Relaxed structures: CSi2

In CSi2, one C atom in 8 was replaced by As or Sn. All runs used one cell of 24 atoms, in which the atoms and the lattice relaxed.

As substituting for C in CSi2 (P-3m1), 1 in 8, relaxed in PBEsol (VASP):
{"group": "P3m1", "cell": {"a": 6.353, "c": 9.096}, "sites": [["As", "1a", 0, 0, 0.2509], ["C", "1b", "1/3", "2/3", 0.7359], ["C", "3d", 0.3384, 0.1692, 0.6916], ["C", "3d", 0.5001, 0.0001, 0.3077], ["Si", "1a", 0, 0, 0.9853], ["Si", "1b", "1/3", "2/3", 0.965], ["Si", "1c", "2/3", "1/3", 0.3708], ["Si", "1c", "2/3", "1/3", 0.6215], ["Si", "3d", 0.1704, 0.3409, 0.6455], ["Si", "3d", 0.1813, 0.3625, 0.3809], ["Si", "3d", 0.3937, 0.1969, 0.899], ["Si", "3d", 0.5189, 0.0378, 0.0986]]}

Sn substituting for C in CSi2 (P-3m1), 1 in 8, relaxed in PBEsol (VASP):
{"group": "P3m1", "cell": {"a": 6.054, "c": 11.391}, "sites": [["C", "1b", "1/3", "2/3", 0.6327], ["C", "3d", 0.337, 0.1685, 0.6732], ["C", "3d", 0.5012, 0.0025, 0.3488], ["Si", "1a", 0, 0, 0.9352], ["Si", "1b", "1/3", "2/3", 0.0537], ["Si", "1c", "2/3", "1/3", 0.4088], ["Si", "1c", "2/3", "1/3", 0.612], ["Si", "3d", 0.1602, 0.3204, 0.4037], ["Si", "3d", 0.1629, 0.3259, 0.6171], ["Si", "3d", 0.4012, 0.2006, 0.839], ["Si", "3d", 0.5221, 0.0441, 0.1823], ["Sn", "1a", 0, 0, 0.1653]]}
